Relaxed structures: AgO4I

In AgO4I, every Ag atom was replaced by Cu or Au. Each began in the structure of AgO4I, and the atoms and the lattice relaxed within its symmetry.

AgO4I (I-42m), relaxed in PBE+D3(BJ) (VASP) (doubtful):
{"group": "I-42m", "cell": {"a": 5.21, "c": 7.112}, "sites": [["Ag", "2b", 0, 0, 0.5], ["I", "2a", 0, 0, 0], ["O", "8i", 0.2014, 0.2014, 0.8548]]}

CuO4I (I-42m), held on the lattice of AgO4I, relaxed in PBE+D3(BJ) (VASP) (doubtful):
{"group": "I-42m", "cell": {"a": 5.21, "c": 7.111}, "sites": [["Cu", "2b", 0, 0, 0.5], ["I", "2a", 0, 0, 0], ["O", "8i", 0.2409, 0.2409, 0.9067]]}
